Computed properties of CaLa2SbN (P4/mmm)

The starting structure is a calculated one from the Alexandria database (agm001628717).

Method
We optimised the atoms and lattice with plane-wave r2SCAN in our DFT code, keeping the symmetry. For comparison we relaxed it with PBEsol (our DFT code).

Computing times, on virtual CPUs of a shared AMD EPYC server
Method | k-points | One run
r2SCAN (our DFT code) | 8×8×8 | 47 s on 1 CPU
PBEsol (our DFT code) | 8×8×8 | 21 s on 1 CPU
r2SCAN+SOC (our DFT code) | 8×8×8 | 85 s on 1 CPU
HSE06 (our DFT code) | 7×7×7 | 30 s on 4 CPUs
HISS+SOC (our DFT code) | 7×7×7 | 79 s on 16 CPUs
One run is the wall time to compute the 5-atom cell from scratch, at fixed geometry with those k-points, plus any analysis of its bands, orbitals and charges, which differs between methods.

The plasma energy is the unscreened one, from the bands' slopes on the Fermi surface, which was sampled on a fine grid of its own, and not on the k-mesh. It is not the plasmon's energy, which is shifted by transitions between bands. Among metals that have been measured, Drude fits to optical data mostly come within 10% of such values for simple and noble metals. They are up to about 40% lower for transition metals and their compounds, and lower still for strongly correlated ones. The mean over directions is a root mean square. The product ρλ of resistivity and mean free path follows from the Fermi surface alone, which was sampled on a fine grid of its own, and not on the k-mesh. It assumes one mean free path λ for all electrons, and gives neither ρ nor λ by itself. The smaller it is, the less resistivity a thin film's or wire's surfaces add. As a guide to real films it is rough: among metals that have been measured, fits to resistivity against thickness match it for some, and are larger for most, at times tenfold. The mean over directions is a harmonic one.

Structure
The crystal is tetragonal (P4/mmm). Its primitive cell in JSON:
{"lattice_angstrom": [[5.0652, 0.0, 0.0], [0.0, 5.0652, 0.0], [0.0, 0.0, 4.9138]], "species": ["N", "Ca", "Sb", "La", "La"], "fractional": [[0.0, 0.0, 0.5], [0.0, 0.0, 0.0], [0.5, 0.5, 0.0], [0.0, 0.5, 0.5], [0.5, 0.0, 0.5]]}

Properties
Method | Formation energy (eV/atom) | Volume per atom (Å³) | Drude plasma energy (mean over directions), in eV | Resistivity times mean free path, ρλ (mean over directions), in 10⁻¹⁶ Ω m²
r2SCAN | −1.211 | 25.21 | 4.33 | 14.9
PBEsol | −1.107 | 24.31 | 4.34 | 14.2

It has no band gap in r2SCAN, and the states at the Fermi level are mainly La d. It has none in HSE06 or HISS+SOC either. PBEsol in the program GPAW has no result, as it didn't converge within the allowed steps.

Stability
At 0 K, the machine-learned potential PET-MAD-S 1.6 finds it unstable, with imaginary vibration in a supercell of 40 atoms (down to 31i cm⁻¹).